Crystal record: Ni4NbZrSi4 (Cmmm)

This crystal was modelled from Co4HfZrSi4 (Cmmm; itself made from Co2HfSi2 by substitution) by replacing Co by Ni, then replacing Hf by Nb.

The geometry is from PBEsol (VASP, 450 eV cutoff) under symmetry constraints. Values from the machine-learned potential MACE-MPA-0 follow a separate relaxation.

Computing times, on virtual CPUs of a shared server
Method | k-points | One run
PBEsol (VASP) | 7×7×6 | 3.2 min on 2 CPUs
r2SCAN (VASP) | 7×7×6 | 7.5 min on 6 CPUs
MACE-MPA-0 | n/a | under 1 s on 1 CPU
One run is the wall time to compute the 10-atom cell from scratch, at fixed geometry with those k-points, plus any analysis of its bands, orbitals and charges, which differs between methods.

The density of states is a broadened average over interpolated bands, and can be 20% or more from the value at the Fermi level itself. The properties listed below are for a state with no moment on Ni.

Method | Formation energy (eV/atom) | Volume per atom (Å³) | Bulk modulus (GPa) | Density of states at E_F (states/eV per atom)
PBEsol | −0.772 | 13.02 | n/a | 0.60
MACE-MPA-0 | −0.701 | 13.28 | 177 | n/a

It has no band gap in PBEsol, and the states at the Fermi level are mainly Ni d.

At 0 K, MACE-MPA-0 finds no imaginary vibration in a supercell of 80 atoms.

Orthorhombic, Cmmm (No. 65), with a = 5.154 Å, b = 9.813 Å, c = 5.151 Å
Si 4i (0, 0.382, 0), 4j (0, 0.117, 1/2)
Ni 8m (1/4, 1/4, 0.251)
Zr 2a (0, 0, 0)
Nb 2c (0, 1/2, 1/2)